Relaxed structures: CaBi2RuO6

One point defect at a time was put into CaBi2RuO6: Bi vacancy (site 1 of 2); Ca-on-Bi antisite (site 2 of 2); F interstitial. The perfect cell has 30 atoms. Its lattice was held, and the atoms relaxed.

CaBi2RuO6 (R3), spin-polarized, relaxed in r2SCAN:
{"group": "R3", "cell": {"a": 5.783, "c": 14.527}, "sites": [["Bi", "3a", 0, 0, 0.2759], ["Bi", "3a", 0, 0, 0.7816], ["Ca", "3a", 0, 0, 0.0003], ["O", "9b", 0.0733, 0.7377, 0.5562], ["O", "9b", 0.0915, 0.3857, 0.0659], ["Ru", "3a", 0, 0, 0.4874]]}

A neutral Bi vacancy (site 1 of 2) in CaBi2RuO6 (R3), 30-atom cell, spin-polarized, relaxed in r2SCAN:
29
Lattice="2.8915 -5.0082 0 -2.8915 -5.0082 0 0 0 -14.5269" pbc="T T T"
Bi 0 -3.339 -13.834
O -0.552 -8.084 -13.625
O 1.494 -6.452 -13.625
O -0.942 -5.496 -13.625
Ru 0 -6.678 -12.267
O 1.008 -7.947 -11.261
O -1.603 -6.916 -11.261
O 0.595 -5.17 -11.261
Bi 0 0 -10.616
Ca 0 -3.339 -9.945
O -1.394 -4.754 -8.774
O 1.922 -3.838 -8.774
O -0.528 -1.424 -8.774
Bi 0 -6.678 -8.055
Ru 0 0 -7.498
O 0.422 -8.362 -6.512
O -1.67 -6.201 -6.512
O 1.247 -5.47 -6.512
Bi 0 -3.339 -5.406
Ca 0 -6.678 -4.723
O -0.475 -4.748 -3.748
O 1.458 -3.045 -3.748
O -0.983 -2.223 -3.748
Ru 0 -3.339 -2.495
O 0.916 -4.507 -1.204
O -1.47 -3.548 -1.204
O 0.554 -1.961 -1.204
Bi 0 -6.678 -0.878
Ca 0 0 -0.227

A neutral Bi vacancy (site 1 of 2) in CaBi2RuO6 (R3), 30-atom cell, spin-polarized, relaxed in PBEsol:
29
Lattice="2.874 -4.9779 0 -2.874 -4.9779 0 0 0 -14.4859" pbc="T T T"
Bi 0 -3.319 -13.804
O -0.547 -8.04 -13.564
O 1.488 -6.41 -13.564
O -0.941 -5.462 -13.564
Ru 0 -6.637 -12.244
O 1.006 -7.904 -11.238
O -1.6 -6.875 -11.238
O 0.594 -5.133 -11.238
Bi 0 0 -10.588
Ca 0 -3.319 -9.914
O -1.37 -4.743 -8.747
O 1.919 -3.793 -8.747
O -0.549 -1.42 -8.747
Bi 0 -6.637 -8.033
Ru 0 0 -7.479
O 0.477 -8.318 -6.481
O -1.694 -6.21 -6.481
O 1.217 -5.384 -6.481
Bi 0 -3.319 -5.44
Ca 0 -6.637 -4.72
O -0.473 -4.729 -3.725
O 1.458 -3.023 -3.725
O -0.985 -2.204 -3.725
Ru 0 -3.319 -2.509
O 0.912 -4.488 -1.198
O -1.469 -3.523 -1.198
O 0.557 -1.944 -1.198
Bi 0 -6.637 -0.906
Ca 0 0 -0.222

A neutral Ca-on-Bi antisite (site 2 of 2) in CaBi2RuO6 (R3), 30-atom cell, spin-polarized, relaxed in r2SCAN:
30
Lattice="2.8915 -5.0082 0 -2.8915 -5.0082 0 0 0 -14.5269" pbc="T T T"
O -0.565 -8.089 -13.572
O 1.505 -6.461 -13.572
O -0.94 -5.483 -13.572
Bi 0 -3.339 -12.811
Ru 0 -6.678 -12.297
O 0.588 -4.993 -11.318
O -1.727 -3.021 -11.318
O 1.139 -2.002 -11.318
Ca 0 0 -10.546
Ca 0 -3.339 -9.668
O -1.347 -4.811 -8.641
O 1.949 -3.769 -8.641
O -0.602 -1.436 -8.641
Bi 0 -6.678 -8.048
Ru 0 0 -7.464
O 0.542 -8.365 -6.427
O -1.733 -6.303 -6.427
O 1.191 -5.364 -6.427
Bi 0 -3.339 -5.719
Ca 0 -6.678 -4.855
O -0.588 -4.743 -3.898
O 1.51 -3.146 -3.898
O -0.922 -2.128 -3.898
Bi 0 0 -3.201
Ru 0 -3.339 -2.624
O 1.178 -4.641 -1.625
O -1.717 -3.708 -1.625
O 0.539 -1.667 -1.625
Bi 0 -6.678 -0.824
Ca 0 0 -0.009

A neutral Ca-on-Bi antisite (site 2 of 2) in CaBi2RuO6 (R3), 30-atom cell, spin-polarized, relaxed in PBEsol:
30
Lattice="2.874 -4.9779 0 -2.874 -4.9779 0 0 0 -14.4859" pbc="T T T"
O -0.574 -8.041 -13.52
O 1.503 -6.433 -13.52
O -0.929 -5.438 -13.52
Bi 0 -3.319 -12.787
Ru 0 -6.637 -12.254
O 1.136 -7.977 -11.275
O -1.728 -6.951 -11.275
O 0.592 -4.983 -11.275
Ca 0 0 -10.496
Ca 0 -3.319 -9.651
O -1.326 -4.782 -8.621
O 1.93 -3.736 -8.621
O -0.604 -1.438 -8.621
Bi 0 -6.637 -8.044
Ru 0 0 -7.445
O 0.549 -8.322 -6.408
O -1.734 -6.27 -6.408
O 1.185 -5.319 -6.408
Bi 0 -3.319 -5.741
Ca 0 -6.637 -4.856
O -0.592 -4.722 -3.876
O 1.511 -3.13 -3.876
O -0.919 -2.104 -3.876
Bi 0 0 -3.209
Ru 0 -3.319 -2.624
O 1.159 -4.616 -1.61
O -1.703 -3.674 -1.61
O 0.544 -1.666 -1.61
Bi 0 -6.637 -0.852
Ca 0 0 -0.015

A neutral F interstitial in CaBi2RuO6 (R3), 30-atom cell, spin-polarized, relaxed in r2SCAN:
31
Lattice="2.8915 -5.0082 0 -2.8915 -5.0082 0 0 0 -14.5269" pbc="T T T"
O -0.665 -7.99 -13.622
O 1.488 -6.31 -13.418
O -1.085 -5.373 -13.288
Bi -0.249 -3.282 -13.251
Ru -0.113 -6.689 -12.183
O 1.063 -8.033 -11.399
O -1.682 -7.088 -11.182
O 0.484 -5.276 -11.021
Bi 2.703 -5.114 -10.506
Ca -0.152 -3.413 -9.813
O 1.802 -3.844 -8.773
O -0.644 -1.49 -8.739
O -1.521 -4.752 -8.624
Bi -0.131 -6.686 -8.016
Ru 2.725 -4.99 -7.46
O 1.071 -5.478 -6.497
O 0.253 -8.3 -6.447
O -1.832 -6.281 -6.375
Bi -0.102 -3.124 -5.893
Ca -0.15 -6.681 -4.7
O 1.222 -3.373 -4.23
O -0.895 -2.096 -4.111
O -0.759 -4.826 -3.468
Bi 2.761 -5.065 -3.391
F 0.078 -7.748 -2.708
Ru 0.043 -3.308 -2.622
O 0.562 -1.571 -1.799
O 1.294 -4.591 -1.65
Bi 0.108 -6.649 -0.811
O -1.215 -3.368 -0.818
Ca 0.026 -9.96 -0.055

A neutral F interstitial in CaBi2RuO6 (R3), 30-atom cell, spin-polarized, relaxed in PBEsol:
31
Lattice="2.874 -4.9779 0 -2.874 -4.9779 0 0 0 -14.4859" pbc="T T T"
O -0.681 -7.96 -13.573
O 1.497 -6.266 -13.355
O -1.073 -5.348 -13.285
Bi -0.207 -3.25 -13.183
Ru -0.101 -6.636 -12.162
O 1.033 -8.011 -11.33
O 1.146 -2.037 -11.171
O 0.484 -5.214 -11.005
Bi 2.753 -5.065 -10.535
Ca -0.124 -3.376 -9.774
O 1.801 -3.819 -8.692
O -0.664 -1.476 -8.666
O -1.481 -4.756 -8.61
Bi -0.126 -6.639 -8.014
Ru 2.723 -4.988 -7.43
O 0.281 -8.323 -6.399
O -1.859 -6.277 -6.385
O 1.026 -5.419 -6.441
Bi -0.124 -3.243 -5.859
Ca -0.144 -6.659 -4.707
O 1.231 -3.345 -4.182
O -0.873 -2.072 -4.051
O -0.766 -4.748 -3.607
Bi 2.749 -5.026 -3.386
F 0.07 -7.666 -2.7
Ru 0.026 -3.269 -2.608
O 0.598 -1.546 -1.752
O 1.229 -4.54 -1.647
O -1.181 -3.363 -0.881
Bi 0.064 -6.572 -0.799
Ca 0.02 -9.882 -0.067
